Relaxed structures: Pb3HfNb2O9

A uniaxial stress strained Pb3HfNb2O9 along [010]. Positive strain is tensile. Indices refer to the conventional cell of the ordered crystal (Cmmm). On the cubic axes of the simpler crystal in which Nb and Hf aren't told apart, [010] is of the type <110>. The atoms and the rest of the lattice relaxed, so that the only stress is the imposed one.

Pb3HfNb2O9 (Cmmm), +1% uniaxial strain along [010], relaxed in PBE (VASP):
{"group": "Cmmm", "cell": {"a": 5.776, "b": 17.602, "c": 4.099}, "sites": [["Hf", "2c", 0, 0.5, 0.5], ["Nb", "4j", 0, 0.1695, 0.5], ["O", "2b", 0, 0.5, 0], ["O", "4f", 0.25, 0.25, 0.5], ["O", "4i", 0, 0.1678, 0], ["O", "8q", 0.2483, 0.0856, 0.5], ["Pb", "2a", 0, 0, 0], ["Pb", "4i", 0, 0.3372, 0]]}

Pb3HfNb2O9 (Cmmm), +2% uniaxial strain along [010], relaxed in PBE (VASP):
{"group": "Cmmm", "cell": {"a": 5.743, "b": 17.776, "c": 4.094}, "sites": [["Hf", "2c", 0, 0.5, 0.5], ["Nb", "4j", 0, 0.1696, 0.5], ["O", "2b", 0, 0.5, 0], ["O", "4f", 0.25, 0.25, 0.5], ["O", "4i", 0, 0.1678, 0], ["O", "8q", 0.2483, 0.0855, 0.5], ["Pb", "2a", 0, 0, 0], ["Pb", "4i", 0, 0.3379, 0]]}

Pb3HfNb2O9 (Cmmm), +3% uniaxial strain along [010], relaxed in PBE (VASP):
{"group": "Cmmm", "cell": {"a": 5.701, "b": 17.95, "c": 4.091}, "sites": [["Hf", "2c", 0, 0.5, 0.5], ["Nb", "4j", 0, 0.1695, 0.5], ["O", "2b", 0, 0.5, 0], ["O", "4f", 0.25, 0.25, 0.5], ["O", "4i", 0, 0.1676, 0], ["O", "8q", 0.2483, 0.0854, 0.5], ["Pb", "2a", 0, 0, 0], ["Pb", "4i", 0, 0.3387, 0]]}

Pb3HfNb2O9 (Cmmm), +3% uniaxial strain along [010], other dimensions held, relaxed in PBE (VASP):
{"group": "Cmmm", "cell": {"a": 5.808, "b": 17.95, "c": 4.106}, "sites": [["Hf", "2c", 0, 0.5, 0.5], ["Nb", "4j", 0, 0.17, 0.5], ["O", "2b", 0, 0.5, 0], ["O", "4f", 0.25, 0.25, 0.5], ["O", "4i", 0, 0.1679, 0], ["O", "8q", 0.2488, 0.0856, 0.5], ["Pb", "2a", 0, 0, 0], ["Pb", "4i", 0, 0.339, 0]]}
